Crystal record: Zr4MoN4 (I4/m)

This crystal was built from Zr4NbN4 (I4/m) by replacing Nb by Mo.

How was it computed?
r2SCAN: meta-GGA DFT (VASP), gave the structure
PBEsol: plane-wave DFT (VASP), relaxed for itself
RPA@r2SCAN: random-phase approximation (VASP), at the r2SCAN geometry
PET-OMAD-S: machine-learned potential, relaxed for itself

Computing times, on virtual CPUs of a shared Intel Xeon server
Method | k-points | One run
r2SCAN (VASP) | 8×8×8 | not given
PBEsol (VASP) | 8×8×8 | not given
r2SCAN+rVV10 (VASP) | 8×8×8 | not given
RPA@r2SCAN (VASP) | n/a | not given
PET-OMAD-S | n/a | under 1 s on 1 CPU
PBEsol+DMFT (w2dynamics) | 8×8×8 | 6.7 min on 8 CPUs
One run is the wall time to compute the 9-atom cell from scratch, at fixed geometry with those k-points, plus any analysis of its bands, orbitals and charges, which differs between methods. The RPA's time for a cell covers about twenty starts of its program, on the primitive cell and several k-meshes, which count as one run. DMFT's k-points and times are for primitive cells, which can have fewer atoms, and one run covers its bands and all the iterations of its loop.

The RPA's numerical error is about 5 meV per atom in a crystal with a clear gap and 15 in one without, or at times three times that, so it doesn't resolve smaller differences. The density of states is a broadened average over interpolated bands, and can be 20% or more from the value at the Fermi level itself.

Where are the atoms?
data_Zr4MoN4
_symmetry_space_group_name_H-M 'I4/m'
_symmetry_Int_Tables_number 87
_cell_length_a 7.071
_cell_length_b 7.071
_cell_length_c 4.59
_cell_angle_alpha 90
_cell_angle_beta 90
_cell_angle_gamma 90
loop_
_atom_site_label
_atom_site_fract_x
_atom_site_fract_y
_atom_site_fract_z
N1 0.3011 0.0991 0
Zr1 0.2 0.398 0
Mo1 0 0 0

What does the calculation predict?
Property | Method and value
Formation energy (eV/atom) | r2SCAN gives −1.627, PBEsol gives −1.628, RPA@r2SCAN gives −1.504, PET-OMAD-S gives −1.629
Volume per atom (Å³) | r2SCAN gives 12.75, PBEsol gives 12.46, PET-OMAD-S gives 12.44
Bulk modulus (GPa) | PET-OMAD-S gives 218
Density of states at E_F (states/eV per atom) | r2SCAN gives 0.20, PBEsol gives 0.23

It has no band gap in r2SCAN, and the states at the Fermi level are mainly Zr d and Mo d. Dynamical mean-field theory (PBEsol+DMFT in w2dynamics; U = 3.7 eV and J = 0.53 eV on Mo d; a static U of 6 eV on N p) describes the paramagnet at 600 K. Such results depend on U and J, and some true Mott insulators stay metals. The paramagnet is a Fermi liquid. It has a mass enhancement of 1.1 and no large unscreened d moment.

What is known of its stability?
At 0 K, PET-OMAD-S finds no imaginary vibration in a supercell of 72 atoms.